In4Al3P7 (Imm2)

This crystal was built from In4Al3Sb7 (Imm2; itself made from InSb by substitution) by replacing Sb by P.

How was it computed?
The geometry is from r2SCAN (VASP, 520 eV cutoff) under symmetry constraints. Single-point runs followed with the hybrid HSE06 (VASP). Values from PBEsol (VASP) follow a separate relaxation.

Computing times, on virtual CPUs of a shared Intel Xeon server
Method | k-points | One run
r2SCAN (VASP) | 7×7×7 | 4 min on 12 CPUs
PBEsol (VASP) | 7×7×7 | 2.5 min on 6 CPUs
HSE06 (VASP) | 4×4×4 | 43 min on 16 CPUs
One run is the wall time to compute the 14-atom cell from scratch, at fixed geometry with those k-points, plus any analysis of its bands, orbitals and charges, which differs between methods.

The formation energy's elemental references include orthorhombic P.

Where are the atoms?
The crystal is orthorhombic (Imm2). Its primitive cell in POSCAR format:
In4Al3P7
1.0
-4.034 0 0
0 0 -5.7106
2.017 -14.1456 -2.8553
Al In P
3 4 7
Direct
0.2829 0.7141 0.5659
0 0.0013 0
0.7171 0.28 0.4341
0.854 0.1453 0.7079
0.429 0.5717 0.858
0.571 0.4297 0.142
0.146 0.8532 0.2921
0.7815 0.9471 0.5629
0.3523 0.4158 0.7046
0.9312 0.8367 0.8623
0.5 0.2256 0
0.0688 0.699 0.1377
0.6477 0.1204 0.2954
0.2185 0.51 0.4371

What does the calculation predict?
Property | r2SCAN | HSE06 | PBEsol
Band gap (eV) | 1.74 | 2.12 | 1.33
Formation energy (eV/atom) | −0.523 | n/a | −0.355
Volume per atom (Å³) | 23.28 | n/a | 23.09
Harmonic-mean electron mass (m_e) | 0.348 | n/a | 0.344

In r2SCAN the gap is direct; the valence edge is mainly P p; the conduction edge is mainly P s, In p and Al p.

What has been measured?
The measured band gap is 2.33 eV at 300 K (Onton et al., 1970; the middle of 3 reports; on samples of about this composition whose sites are disordered), while HSE06 gives 2.12 eV.

What is known of its stability?
At 0 K, the machine-learned potential SevenNet-0+D3(BJ) finds no imaginary vibration in a supercell of 56 atoms.